Computed properties of KAgHgS2 (C2/m)

The starting structure is a calculated one from the Alexandria database (agm004995725).

Structure relaxed by HSE06 in the program VASP. Also run on that structure: G0W0@HSE06 (VASP).

Computing times, on virtual CPUs of a shared Intel Xeon server
Method | k-points | One run
HSE06 (VASP) | 4×4×2 | 12 min on 16 CPUs
r2SCAN (VASP) | 7×7×3 | 6.5 min on 2 CPUs
mBJ (VASP) | 7×7×3 | 7 min on 2 CPUs
B3LYP (VASP) | 4×4×2 | 5.7 min on 16 CPUs
G0W0@HSE06 (VASP) | 2×2×1 | 12 min on 16 CPUs
evGW@r2SCAN (VASP) | 2×2×1 | 11 min on 16 CPUs
One run is the wall time to compute the 10-atom cell from scratch, at fixed geometry with those k-points, plus any analysis of its bands, orbitals and charges, which differs between methods. Semilocal runs correct the energies, forces and stresses of HSE06 (VASP) for a coarse k-mesh, and a single run's time leaves them out.

The G0W0@HSE06 gap is rough, as its basis and k-mesh aren't fully converged. Spin-orbit coupling is left out of the properties listed below, though the crystal holds Hg. The formation energy's elemental references include the S8 molecule. The HSE06 k-mesh is coarse, which can put its gap about 0.1 eV off.

The crystal is monoclinic (C2/m). Its primitive cell in JSON:
{"lattice_angstrom": [[0.0, 0.0, -4.1831], [2.242, -7.591, 2.0915], [-8.8791, 0.1676, 0.0]], "species": ["S", "S", "S", "S", "K", "K", "Ag", "Ag", "Hg", "Hg"], "fractional": [[0.8697, 0.7394, 0.1732], [0.1303, 0.2606, 0.8268], [0.6236, 0.2473, 0.381], [0.3764, 0.7527, 0.619], [0.7883, 0.5766, 0.7948], [0.2117, 0.4234, 0.2052], [0.8813, 0.7625, 0.4638], [0.1187, 0.2375, 0.5362], [0.535, 0.0701, 0.7521], [0.465, 0.9299, 0.2479]]}

At 0 K, PBEsol in the program VASP finds no imaginary vibration at the zone centre.

Method | Band gap (eV) | Formation energy (eV/atom) | Volume per atom (Å³)
HSE06 | 1.21 | −0.558 | 28.04
G0W0@HSE06 | 1.51 | n/a | n/a

In HSE06 the gap is direct; the valence edge is mainly S p and Ag d. evGW@r2SCAN tends to overestimate gaps. The self-consistent evGW@r2SCAN in the program VASP gives a band gap of 1.17 eV. All-electron PBEsol in the program FLEUR disagrees on the band gap, giving 0.23 eV. Local-orbital LDA in the program SIESTA disagrees on the band gap, giving 0.31 eV.